ZrMo3CN3 (P3m1)

This crystal was built from TiMo3CN3 (P3m1; itself made from MoN by substitution) by replacing Ti by Zr.

How was it computed?
r2SCAN: meta-GGA DFT (our DFT code), gave the structure
HSE06: hybrid DFT (our DFT code), at the r2SCAN geometry
PBEsol: plane-wave DFT (our DFT code), relaxed for itself

Computing times, on virtual CPUs of a shared AMD EPYC server
Method | k-points | One run
r2SCAN (our DFT code) | 14×14×3 | 69 s on 1 CPU
r2SCAN (GPAW) | 14×14×3 | not given
PBEsol (our DFT code) | 14×14×3 | 32 s on 1 CPU
OFR2 (VASP) | 14×14×3 | not given
r2SCAN+SOC (our DFT code) | 14×14×3 | 2 min on 2 CPUs
HSE06 (our DFT code) | 11×11×3 | 2.9 min on 4 CPUs
RPA@r2SCAN (VASP) | n/a | not given
PBEsol+DMFT (w2dynamics) | 20×20×4 | not given
One run is the wall time to compute the 8-atom cell from scratch, at fixed geometry with those k-points, plus any analysis of its bands, orbitals and charges, which differs between methods. The RPA's time for a cell covers about twenty starts of its program, on the primitive cell and several k-meshes, which count as one run. DMFT's k-points and times are for primitive cells, which can have fewer atoms, and one run covers its bands and all the iterations of its loop.

The formation energy's elemental references include diamond-cubic C. HSE06 tends to make a metal's bands too wide and its moments too large, so a GGA is often nearer to measurement. The density of states is a broadened average over interpolated bands, and can be 20% or more from the value at the Fermi level itself.

What does the calculation predict?
Property | Method and value
Formation energy (eV/atom) | r2SCAN gives −0.641, PBEsol gives −0.697
Volume per atom (Å³) | r2SCAN gives 10.64, PBEsol gives 10.43
Bulk modulus (GPa) | PBEsol gives 335
Density of states at E_F (states/eV per atom) | r2SCAN gives 0.37, HSE06 gives 0.30, PBEsol gives 0.38
Shear modulus (GPa) | PBEsol gives 223
Debye temperature from elasticity (K) | PBEsol gives 767

It has no band gap in r2SCAN, and the states at the Fermi level are mainly Mo d and Zr d. It has none in HSE06 either. The machine-learned potential SevenNet-l3i5 disagrees on the shear modulus, giving 106 GPa. Dynamical mean-field theory (PBEsol+DMFT in w2dynamics; U = 3.7 eV and J = 0.53 eV on Mo d; a static U of 6 eV on N p) describes the paramagnet at 600 K. Such results depend on U and J, and some true Mott insulators stay metals. The paramagnet is a Fermi liquid. It has a mass enhancement of 1.1 and no large unscreened d moment.

What is known of its stability?
At 0 K, the machine-learned potential SevenNet-l3i5 finds it unstable, with imaginary vibration in a supercell of 32 atoms (down to 96i cm⁻¹). The RPA's numerical error is about 5 meV per atom in a crystal with a clear gap and 15 in one without, or at times three times that, so it doesn't resolve smaller differences. In RPA@r2SCAN (VASP), at the r2SCAN geometry, this crystal's formation energy from the elements is −0.570 eV/atom.

Where are the atoms?
The crystal is trigonal (P3m1). Its primitive cell in extended XYZ format, in Å:
8
Lattice="2.9248 0 0 -1.4624 2.5329 0 0 0 11.4913" pbc="T T T"
C 0 0 9.972
N 1.462 0.844 4.452
N 0 0 7.256
N 1.462 0.844 1.304
Zr 0 1.689 2.877
Mo 0 1.689 8.625
Mo 0 1.689 5.797
Mo 0 1.689 11.429